Relaxed structures: PtSeTe

Films of PtSeTe with (11-20) faces were cut to different thicknesses. Each has the bulk's composition, and bare surfaces. The in-plane lattice was held at the bulk's, and all atoms relaxed.

PtSeTe (P3m1), relaxed in PBE:
{"group": "P3m1", "cell": {"a": 3.952, "c": 5.242}, "sites": [["Pt", "1c", "2/3", "1/3", 0.9917], ["Se", "1a", 0, 0, 0.7516], ["Te", "1b", "1/3", "2/3", 0.2567]]}

The (11-20) surface of PtSeTe (P3m1), 3.9 Å film, relaxed in PBE:
6
Lattice="5.2416 0 0 0 6.8451 0 0 0 14.9623" pbc="T T F"
Se 1.558 6.262 6.284
Te 3.566 2.863 7.026
Pt 0.117 1.142 7.453
Pt 0.117 4.565 7.51
Te 3.566 6.285 7.936
Se 1.558 2.84 8.678
